Relaxed structures: Ag2S

In Ag2S, every Ag atom was replaced by Li, Cu or Au. Each began in the structure of Ag2S, and the atoms and the lattice relaxed within its symmetry.

Ag2S (Cmcm), relaxed in PBE (VASP):
{"group": "Cmcm", "cell": {"a": 4.602, "b": 7.408, "c": 7.938}, "sites": [["Ag", "4b", 0, 0.5, 0], ["Ag", "4c", 0, 0.0423, 0.75], ["S", "4c", 0, 0.3174, 0.25]]}

Ag2S (Cmcm), relaxed in PBEsol+U (our DFT code) (doubtful: it relaxed to a cell whose proportions differ from the given one's by over 8%):
{"group": "Cmcm", "cell": {"a": 4.648, "b": 6.943, "c": 7.225}, "sites": [["Ag", "4b", 0, 0.5, 0], ["Ag", "4c", 0, 0.1049, 0.25], ["S", "4c", 0, 0.2743, 0.75]]}

Li2S (P63/mmc), unstable to distortion according to a learned potential, relaxed in PBE (VASP):
{"group": "P6_3/mmc", "cell": {"a": 4.03, "c": 6.04}, "sites": [["Li", "2a", 0, 0, 0], ["Li", "2c", "1/3", "2/3", 0.25], ["S", "2d", "1/3", "2/3", 0.75]]}

Li2S (P63/mmc), unstable to distortion according to a learned potential, relaxed in PBEsol+U (our DFT code):
{"group": "P6_3/mmc", "cell": {"a": 4.013, "c": 5.885}, "sites": [["Li", "2a", 0, 0, 0], ["Li", "2d", "1/3", "2/3", 0.75], ["S", "2c", "1/3", "2/3", 0.25]]}

Li2S (P63/mmc), unstable to distortion according to a learned potential, relaxed in r2SCAN+D3(BJ) (VASP):
{"group": "P6_3/mmc", "cell": {"a": 3.996, "c": 5.883}, "sites": [["Li", "2a", 0, 0, 0], ["Li", "2d", "1/3", "2/3", 0.75], ["S", "2c", "1/3", "2/3", 0.25]]}

Li2S (P63/mmc), unstable to distortion according to a learned potential, relaxed in WC (SIESTA):
{"group": "P6_3/mmc", "cell": {"a": 4.07, "c": 5.852}, "sites": [["Li", "2a", 0, 0, 0], ["Li", "2d", "1/3", "2/3", 0.75], ["S", "2c", "1/3", "2/3", 0.25]]}

Cu2S (Cmcm), relaxed in PBE (VASP):
{"group": "Cmcm", "cell": {"a": 3.961, "b": 7.003, "c": 7.309}, "sites": [["Cu", "4b", 0, 0.5, 0], ["Cu", "4c", 0, 0.0003, 0.25], ["S", "4c", 0, 0.3297, 0.25]]}

Cu2S (Cmcm), relaxed in PBEsol+U (our DFT code):
{"group": "Cmcm", "cell": {"a": 3.943, "b": 6.868, "c": 7.09}, "sites": [["Cu", "4b", 0, 0.5, 0], ["Cu", "4c", 0, 0.0156, 0.75], ["S", "4c", 0, 0.3162, 0.25]]}

Cu2S (Cmcm), relaxed in r2SCAN+rVV10 (our DFT code):
{"group": "Cmcm", "cell": {"a": 3.899, "b": 6.923, "c": 7.023}, "sites": [["Cu", "4b", 0, 0.5, 0], ["Cu", "4c", 0, 0.0094, 0.75], ["S", "4c", 0, 0.3171, 0.25]]}

Cu2S (Cmcm), relaxed in r2SCAN+D3(BJ) (VASP):
{"group": "Cmcm", "cell": {"a": 3.901, "b": 6.887, "c": 6.972}, "sites": [["Cu", "4b", 0, 0.5, 0], ["Cu", "4c", 0, 0.014, 0.25], ["S", "4c", 0, 0.3139, 0.75]]}

Cu2S (Cmcm), relaxed in WC (SIESTA) (doubtful: it relaxed to a cell whose proportions differ from the given one's by over 8%):
{"group": "Cmcm", "cell": {"a": 3.991, "b": 6.81, "c": 6.756}, "sites": [["Cu", "4b", 0, 0.5, 0], ["Cu", "4c", 0, 0.0405, 0.75], ["S", "4c", 0, 0.2952, 0.25]]}

Au2S (Cmcm), unstable to distortion according to a learned potential, relaxed in PBE (VASP):
{"group": "Cmcm", "cell": {"a": 4.593, "b": 9.328, "c": 7.293}, "sites": [["Au", "4b", 0, 0.5, 0], ["Au", "4c", 0, 0.0852, 0.75], ["S", "4c", 0, 0.34, 0.25]]}
